Relaxed structures: Sc2O2Te

A uniaxial stress strained Sc2O2Te along [001]. Positive strain is tensile. The atoms and the rest of the lattice relaxed, so that the only stress is the imposed one.

Sc2O2Te (I4/mmm), -2% uniaxial strain along [001], relaxed in PBE (Quantum ESPRESSO):
{"group": "I4/mmm", "cell": {"a": 3.739, "c": 11.595}, "sites": [["O", "4d", 0, 0.5, 0.25], ["Sc", "4e", 0, 0, 0.3328], ["Te", "2a", 0, 0, 0]]}

Sc2O2Te (I4/mmm), -1% uniaxial strain along [001], relaxed in PBE (Quantum ESPRESSO):
{"group": "I4/mmm", "cell": {"a": 3.733, "c": 11.714}, "sites": [["O", "4d", 0, 0.5, 0.25], ["Sc", "4e", 0, 0, 0.3327], ["Te", "2a", 0, 0, 0]]}

Sc2O2Te (I4/mmm), +1% uniaxial strain along [001], relaxed in PBE (Quantum ESPRESSO):
{"group": "I4/mmm", "cell": {"a": 3.722, "c": 11.95}, "sites": [["O", "4d", 0, 0.5, 0.25], ["Sc", "4e", 0, 0, 0.3323], ["Te", "2a", 0, 0, 0]]}

Sc2O2Te (I4/mmm), +2% uniaxial strain along [001], relaxed in PBE (Quantum ESPRESSO):
{"group": "I4/mmm", "cell": {"a": 3.718, "c": 12.069}, "sites": [["O", "4d", 0, 0.5, 0.25], ["Sc", "4e", 0, 0, 0.332], ["Te", "2a", 0, 0, 0]]}

Sc2O2Te (I4/mmm), +2% uniaxial strain along [001], other dimensions held, relaxed in PBE (Quantum ESPRESSO):
{"group": "I4/mmm", "cell": {"a": 3.727, "c": 12.069}, "sites": [["O", "4d", 0, 0.5, 0.25], ["Sc", "4e", 0, 0, 0.3317], ["Te", "2a", 0, 0, 0]]}
